Triclinic Be2AsP7 from first principles

This crystal was modelled from MgP4 (P21/c) by replacing 12.5% of the P by As in an ordered pattern, then replacing Mg by Be.

Method
We optimised the atoms and lattice with plane-wave PBEsol in our DFT code. We then ran G0W0@PBE (ABINIT) on the result.

Computing times, on virtual CPUs of a shared AMD EPYC server
Method | k-points | One run
PBEsol (our DFT code) | 5×5×3 | 31 s on 1 CPU
r2SCAN (VASP) | 5×5×3 | not given
TM (VASP) | 5×5×3 | not given
SOGGA11-X (VASP) | 3×3×2 | not given
HSE06 (VASP) | 3×3×2 | not given
G0W0@PBE (ABINIT) | 2×2×2 | not given
evGW0@r2SCAN (VASP) | 3×3×2 | not given
One run is the wall time to compute the 10-atom cell from scratch, at fixed geometry with those k-points, plus any analysis of its bands, orbitals and charges, which differs between methods.

An atom moved by 0.9 Å as the cell relaxed, so its bonds may not be those that it was built with. The cell's proportions changed by 24% as it relaxed. The G0W0@PBE k-mesh misses a band edge, which was reached by a step of 0.27 eV along the PBEsol bands. The formation energy's elemental references include orthorhombic P. A review of the runs doubts the band gap from SOGGA11-X (VASP), G0W0@PBE (ABINIT) and evGW0@r2SCAN (VASP), as the step to a band edge, which was taken from another method's bands, may not hold here.

Structure
data_Be2AsP7
_symmetry_space_group_name_H-M 'P1'
_symmetry_Int_Tables_number 1
_cell_length_a 4.659
_cell_length_b 5.184
_cell_length_c 7.506
_cell_angle_alpha 70.29
_cell_angle_beta 89.6
_cell_angle_gamma 89.6
loop_
_atom_site_label
_atom_site_fract_x
_atom_site_fract_y
_atom_site_fract_z
Be1 0.4753 0.6823 0.4471
Be2 0.9701 0.8057 0.0599
As1 0.2833 0.0066 0.8175
P1 0.7129 0.999 0.2268
P2 0.7873 0.5181 0.6807
P3 0.2161 0.4955 0.2745
P4 0.886 0.1927 0.4224
P5 0.1331 0.8273 0.585
P6 0.3904 0.3068 0.0742
P7 0.6454 0.6659 0.9117

Stability
At 0 K, PBEsol finds no imaginary vibration at the zone centre.

Properties
Method | Band gap (eV) | Formation energy (eV/atom) | Volume per atom (Å³) | Bulk modulus (GPa)
PBEsol | 0.25 | −0.116 | 17.07 | 57
G0W0@PBE | 0.38 | n/a | n/a | n/a

The self-consistent evGW0@r2SCAN in the program VASP gives a band gap of 0.47 eV. SOGGA11-X typically makes a semiconductor's gap 1.6 eV too wide. The hybrid SOGGA11-X in the program VASP disagrees on the band gap, giving 1.85 eV. The hybrid HSE06 in the program VASP disagrees on the band gap, giving 0.72 eV.